Computed properties of MgSc2SiSe6 (R-3)

This crystal was built from MgY2SiO6 (R-3; itself made from LaAlO3 by substitution) by replacing Y by Sc, then replacing O by Se.

Structure relaxed by HSE06 in the program VASP. Also run on that structure: G0W0@r2SCAN (VASP). Relaxed separately: r2SCAN (VASP).

Computing times, on virtual CPUs of a shared Intel Xeon server
Method | k-points | One run
HSE06 (VASP) | 2×2×2 | 6 min on 2 CPUs
r2SCAN (VASP) | 5×5×5 | 3.3 min on 2 CPUs
OFR2 (VASP) | 5×5×5 | 2.6 min on 2 CPUs
mBJ (VASP) | 5×5×5 | 27 min on 1 CPU
DSH (VASP) | 3×3×3 | 5 min on 16 CPUs
G0W0@r2SCAN (VASP) | 3×3×3 | 86 min on 16 CPUs
evGW0@r2SCAN (VASP) | 2×2×2 | 25 min on 16 CPUs
One run is the wall time to compute the 10-atom cell from scratch, at fixed geometry with those k-points, plus any analysis of its bands, orbitals and charges, which differs between methods. One run of DSH (VASP) leaves out the run for its permittivity. Semilocal runs correct the energies, forces and stresses of HSE06 (VASP) for a coarse k-mesh, and a single run's time leaves them out.

The G0W0@r2SCAN gap is rough, as its basis and k-mesh aren't fully converged. The HSE06 k-mesh is coarse, which can put its gap about 0.1 eV off.

data_MgSc2SiSe6
_symmetry_space_group_name_H-M 'R-3'
_symmetry_Int_Tables_number 148
_cell_length_a 6.666
_cell_length_b 6.666
_cell_length_c 17.662
_cell_angle_alpha 90
_cell_angle_beta 90
_cell_angle_gamma 120
loop_
_atom_site_label
_atom_site_fract_x
_atom_site_fract_y
_atom_site_fract_z
Se1 0.0394 0.3557 0.0854
Mg1 0 0 0
Si1 0 0 0.5
Sc1 0 0 0.3161

Mg has 6 Se at 2.71 Å; Sc has 6 Se at 2.70 to 2.71 and 1 Si at 3.25 Å.

Property | HSE06 | G0W0@r2SCAN | r2SCAN
Band gap (eV) | 1.45 | 1.70 | 0.96
Formation energy (eV/atom) | −1.245 | n/a | −1.259
Volume per atom (Å³) | 22.66 | n/a | 22.80
Bulk modulus (GPa) | 53 | n/a | 53
Harmonic-mean hole mass (m_e) | n/a | n/a | 0.26
Shear modulus (GPa) | 27 | n/a | 28

In HSE06 the valence edge is mainly Se p; the conduction edge is mainly Si s, Se p and Sc d. The self-consistent evGW0@r2SCAN in the program VASP gives a band gap of 1.78 eV. PBEsol in the program VASP disagrees on the band gap, giving 0.53 eV.

At 0 K, PBEsol in the program VASP finds no imaginary vibration at the zone centre.